Relaxed structures: GeC

In GeC, one C atom in 16 was replaced by N, P or Ga. All runs used one cell of 32 atoms, in which the atoms and the lattice relaxed.

N substituting for C in GeC (F-43m), 1 in 16, spin-polarized, relaxed in PBE (VASP):
{"group": "I-43m", "cell": {"a": 9.205}, "sites": [["C", "6b", 0, 0, 0.5], ["C", "24g", 0.0005, 0.2496, 0.7504], ["Ge", "8c", 0.128, 0.128, 0.128], ["Ge", "24g", 0.1252, 0.3745, 0.3745], ["N", "2a", 0, 0, 0]]}

P substituting for C in GeC (F-43m), 1 in 16, spin-polarized, relaxed in PBE (VASP):
{"group": "I-43m", "cell": {"a": 9.319}, "sites": [["C", "6b", 0, 0, 0.5], ["C", "24g", 0.0002, 0.2535, 0.7465], ["Ge", "8c", 0.1417, 0.1417, 0.1417], ["Ge", "24g", 0.1235, 0.1235, 0.6253], ["P", "2a", 0, 0, 0]]}

Ga substituting for C in GeC (F-43m), 1 in 16, relaxed in PBE (VASP):
{"group": "I-43m", "cell": {"a": 9.357}, "sites": [["C", "6b", 0, 0, 0.5], ["C", "24g", 0.0007, 0.2552, 0.2552], ["Ga", "2a", 0, 0, 0], ["Ge", "8c", 0.1399, 0.1399, 0.1399], ["Ge", "24g", 0.1223, 0.1223, 0.6249]]}
